WTeMoO9 (P2/m)

WTeMoO9 was modelled from W2MoO9 (Cmmm; itself made from WO3 by substitution) by replacing 50% of the W by Cr in an ordered pattern, then replacing Cr by Te.

Method
Structure relaxed by PBEsol in the program Quantum ESPRESSO. Also run on that structure: the hybrid HSE06 (VASP). Relaxed separately: the machine-learned potential PET-OMat-S.

Computing times, on virtual CPUs of a shared server
Method | k-points | One run
PBEsol (Quantum ESPRESSO) | 5×5×9 | 4.3 min on 16 CPUs
revTPSS (VASP) | 5×5×9 | not given
HSE06 (VASP) | 3×3×5 | not given
PET-OMat-S | n/a | under 1 s on 1 CPU
One run is the wall time to compute the 12-atom cell from scratch, at fixed geometry with those k-points, plus any analysis of its bands, orbitals and charges, which differs between methods.

A machine-learned potential finds that this structure, once disturbed, distorts and gains at least 28 meV per atom. The HSE06 k-mesh misses a band edge, which was reached by a step of 0.09 eV along the PBEsol bands. Spin-orbit coupling is left out of the properties listed below, though the crystal holds Te and W.

Structure
The crystal is monoclinic (P2/m). Its primitive cell in POSCAR format:
WTeMoO9
1.0
0 3.6562 -6.3655
0 3.6873 6.3837
3.7985 0 0
O Mo Te W
9 1 1 1
Direct
0.2103 0.417 0
0.5676 0.7835 0
0.7897 0.583 0
0.7904 0.2064 0
0 0.5 0.5
0.5 0 0.5
0.5 0.5 0.5
0.2096 0.7936 0
0.4324 0.2165 0
0.5 0.5 0
0 0.5 0
0.5 0 0

Te has 6 O at 1.90 to 1.93 Å; Mo has 6 O at 1.89 to 1.90 Å; W has 6 O at 1.89 to 1.90 Å.

Stability
At 0 K, PET-OMat-S finds it unstable, with imaginary vibration at the zone centre (down to 335i cm⁻¹).

Properties
Band gap (eV): PBEsol gives 0.25, HSE06 gives 1.18
Formation energy (eV/atom): PBEsol gives −1.608
Volume per atom (Å³): PBEsol gives 14.82, PET-OMat-S gives 15.24
Bulk modulus (GPa): PET-OMat-S gives 152